Relaxed structures: Pb3HfTi2O9

In Pb3HfTi2O9, every Ti atom was replaced by Zr or Sn. Each began in the structure of Pb3HfTi2O9, and the atoms and the lattice relaxed within its symmetry.

Pb3HfTi2O9 (Cmmm), unstable to distortion according to a learned potential, relaxed in PBE (VASP):
{"group": "Cmmm", "cell": {"a": 5.702, "b": 17.096, "c": 4.052}, "sites": [["Hf", "2c", 0, 0.5, 0.5], ["O", "2b", 0, 0.5, 0], ["O", "4f", 0.25, 0.25, 0.5], ["O", "4i", 0, 0.1718, 0], ["O", "8q", 0.2383, 0.0857, 0.5], ["Pb", "2a", 0, 0, 0], ["Pb", "4i", 0, 0.3216, 0], ["Ti", "4j", 0, 0.1653, 0.5]]}

Pb3HfZr2O9 (Cmmm), unstable to distortion according to a learned potential, relaxed in PBE (VASP):
{"group": "Cmmm", "cell": {"a": 5.904, "b": 17.805, "c": 4.164}, "sites": [["Hf", "2c", 0, 0.5, 0.5], ["O", "2b", 0, 0.5, 0], ["O", "4f", 0.25, 0.25, 0.5], ["O", "4i", 0, 0.175, 0], ["O", "8q", 0.2465, 0.0818, 0.5], ["Pb", "2a", 0, 0, 0], ["Pb", "4i", 0, 0.3223, 0], ["Zr", "4j", 0, 0.1637, 0.5]]}

Pb3HfSn2O9 (Cmmm), unstable to distortion according to a learned potential, relaxed in PBE (VASP):
{"group": "Cmmm", "cell": {"a": 5.837, "b": 17.544, "c": 4.147}, "sites": [["Hf", "2c", 0, 0.5, 0.5], ["O", "2b", 0, 0.5, 0], ["O", "4f", 0.25, 0.25, 0.5], ["O", "4i", 0, 0.1726, 0], ["O", "8q", 0.2468, 0.0829, 0.5], ["Pb", "2a", 0, 0, 0], ["Pb", "4i", 0, 0.3265, 0], ["Sn", "4j", 0, 0.1654, 0.5]]}

Pb3HfSn2O9 (Cmmm), held on the lattice of Pb3HfTi2O9, relaxed in PBE (VASP):
{"group": "Cmmm", "cell": {"a": 5.702, "b": 17.096, "c": 4.052}, "sites": [["Hf", "2c", 0, 0.5, 0.5], ["O", "2b", 0, 0.5, 0], ["O", "4f", 0.25, 0.25, 0.5], ["O", "4i", 0, 0.1688, 0], ["O", "8q", 0.2482, 0.0835, 0.5], ["Pb", "2a", 0, 0, 0], ["Pb", "4i", 0, 0.3307, 0], ["Sn", "4j", 0, 0.1664, 0.5]]}
